Relaxed structures: SnW2MoS8

A uniaxial stress strained SnW2MoS8 along [11-20]. Positive strain is tensile. The atoms and the rest of the lattice relaxed, so that the only stress is the imposed one.

SnW2MoS8 (P3m1), -1% uniaxial strain along [11-20], relaxed in r2SCAN+D3(BJ) (VASP):
{"group": "Cm", "cell": {"a": 5.679, "b": 3.237, "c": 24.615, "beta": 90.0}, "sites": [["Mo", "2a", 0.3329, 0, 0.374], ["S", "2a", 0.1657, 0.5, 0.312], ["S", "2a", 0.1657, 0.5, 0.814], ["S", "2a", 0.1657, 0.5, 0.436], ["S", "2a", 0.1657, 0.5, 0.9384], ["S", "2a", 0.3342, 0, 0.0632], ["S", "2a", 0.3342, 0, 0.1877], ["S", "2a", 0.3348, 0, 0.6913], ["S", "2a", 0.3348, 0, 0.5575], ["Sn", "2a", 0.1665, 0.5, 0.6244], ["W", "2a", 0.1669, 0.5, 0.1254], ["W", "2a", 0.333, 0, 0.8762]]}

SnW2MoS8 (P3m1), -1% uniaxial strain along [11-20], relaxed in PBE+D3(BJ) (GPAW):
{"group": "Cm", "cell": {"a": 5.654, "b": 3.224, "c": 24.064, "beta": 90.0}, "sites": [["Mo", "2a", 0.3328, 0, 0.6257], ["S", "2a", 0.1655, 0.5, 0.5619], ["S", "2a", 0.1655, 0.5, 0.6895], ["S", "2a", 0.1655, 0.5, 0.0599], ["S", "2a", 0.1655, 0.5, 0.1883], ["S", "2a", 0.3343, 0, 0.8104], ["S", "2a", 0.3343, 0, 0.9387], ["S", "2a", 0.3351, 0, 0.3063], ["S", "2a", 0.3351, 0, 0.4451], ["Sn", "2a", 0.1667, 0.5, 0.3757], ["W", "2a", 0.167, 0.5, 0.8746], ["W", "2a", 0.3328, 0, 0.1241]]}

SnW2MoS8 (P3m1), -2% uniaxial strain along [11-20], relaxed in r2SCAN+D3(BJ) (VASP):
{"group": "Cm", "cell": {"a": 5.696, "b": 3.205, "c": 24.646, "beta": 90.0}, "sites": [["Mo", "2a", 0.332, 0, 0.3739], ["S", "2a", 0.1639, 0.5, 0.814], ["S", "2a", 0.164, 0.5, 0.9386], ["S", "2a", 0.1641, 0.5, 0.3118], ["S", "2a", 0.1642, 0.5, 0.4359], ["S", "2a", 0.3351, 0, 0.0631], ["S", "2a", 0.3351, 0, 0.1877], ["S", "2a", 0.3374, 0, 0.6914], ["S", "2a", 0.3376, 0, 0.5575], ["Sn", "2a", 0.1675, 0.5, 0.6245], ["W", "2a", 0.1672, 0.5, 0.1254], ["W", "2a", 0.3318, 0, 0.8763]]}

SnW2MoS8 (P3m1), -2% uniaxial strain along [11-20], relaxed in PBE+D3(BJ) (GPAW):
{"group": "Cm", "cell": {"a": 5.668, "b": 3.191, "c": 24.111, "beta": 90.0}, "sites": [["Mo", "2a", 0.3321, 0, 0.6259], ["S", "2a", 0.1641, 0.5, 0.0597], ["S", "2a", 0.1641, 0.5, 0.1881], ["S", "2a", 0.1641, 0.5, 0.6897], ["S", "2a", 0.1641, 0.5, 0.562], ["S", "2a", 0.3354, 0, 0.8104], ["S", "2a", 0.3354, 0, 0.9388], ["S", "2a", 0.3372, 0, 0.3061], ["S", "2a", 0.3372, 0, 0.4452], ["Sn", "2a", 0.1669, 0.5, 0.3756], ["W", "2a", 0.1673, 0.5, 0.8746], ["W", "2a", 0.3321, 0, 0.1239]]}

SnW2MoS8 (P3m1), -3% uniaxial strain along [11-20], relaxed in r2SCAN+D3(BJ) (VASP):
{"group": "Cm", "cell": {"a": 5.711, "b": 3.172, "c": 24.68, "beta": 90.0}, "sites": [["Mo", "2a", 0.3315, 0, 0.3738], ["S", "2a", 0.163, 0.5, 0.8139], ["S", "2a", 0.163, 0.5, 0.9387], ["S", "2a", 0.1631, 0.5, 0.3117], ["S", "2a", 0.1631, 0.5, 0.4359], ["S", "2a", 0.3363, 0, 0.0631], ["S", "2a", 0.3363, 0, 0.1878], ["S", "2a", 0.3386, 0, 0.6914], ["S", "2a", 0.3388, 0, 0.5575], ["Sn", "2a", 0.167, 0.5, 0.6244], ["W", "2a", 0.1678, 0.5, 0.1254], ["W", "2a", 0.3315, 0, 0.8763]]}

SnW2MoS8 (P3m1), -3% uniaxial strain along [11-20], relaxed in PBE+D3(BJ) (GPAW):
{"group": "Cm", "cell": {"a": 5.681, "b": 3.159, "c": 24.159, "beta": 90.0}, "sites": [["Mo", "2a", 0.3318, 0, 0.6261], ["S", "2a", 0.163, 0.5, 0.0595], ["S", "2a", 0.163, 0.5, 0.188], ["S", "2a", 0.1631, 0.5, 0.5622], ["S", "2a", 0.1631, 0.5, 0.6899], ["S", "2a", 0.3363, 0, 0.8103], ["S", "2a", 0.3363, 0, 0.9388], ["S", "2a", 0.3386, 0, 0.306], ["S", "2a", 0.3387, 0, 0.4453], ["Sn", "2a", 0.1665, 0.5, 0.3756], ["W", "2a", 0.1676, 0.5, 0.8746], ["W", "2a", 0.3318, 0, 0.1237]]}

SnW2MoS8 (P3m1), -3% uniaxial strain along [11-20], other dimensions held, relaxed in r2SCAN+D3(BJ) (VASP):
{"group": "Cm", "cell": {"a": 5.664, "b": 3.172, "c": 24.589, "beta": 90.0}, "sites": [["Mo", "2a", 0.3318, 0, 0.6262], ["S", "2a", 0.1637, 0.5, 0.6886], ["S", "2a", 0.1637, 0.5, 0.5637], ["S", "2a", 0.1638, 0.5, 0.061], ["S", "2a", 0.1638, 0.5, 0.1865], ["S", "2a", 0.3355, 0, 0.8119], ["S", "2a", 0.3355, 0, 0.9374], ["S", "2a", 0.3378, 0, 0.4428], ["S", "2a", 0.3379, 0, 0.3082], ["Sn", "2a", 0.1671, 0.5, 0.3755], ["W", "2a", 0.1674, 0.5, 0.8746], ["W", "2a", 0.332, 0, 0.1237]]}

SnW2MoS8 (P3m1), -3% uniaxial strain along [11-20], other dimensions held, relaxed in PBE+D3(BJ) (GPAW):
{"group": "Cm", "cell": {"a": 5.64, "b": 3.159, "c": 24.018, "beta": 90.0}, "sites": [["Mo", "2a", 0.3321, 0, 0.6261], ["S", "2a", 0.1637, 0.5, 0.6904], ["S", "2a", 0.1638, 0.5, 0.5617], ["S", "2a", 0.1638, 0.5, 0.059], ["S", "2a", 0.1638, 0.5, 0.1885], ["S", "2a", 0.3356, 0, 0.8098], ["S", "2a", 0.3356, 0, 0.9393], ["S", "2a", 0.3378, 0, 0.3055], ["S", "2a", 0.3378, 0, 0.4458], ["Sn", "2a", 0.1666, 0.5, 0.3756], ["W", "2a", 0.1672, 0.5, 0.8746], ["W", "2a", 0.3322, 0, 0.1237]]}
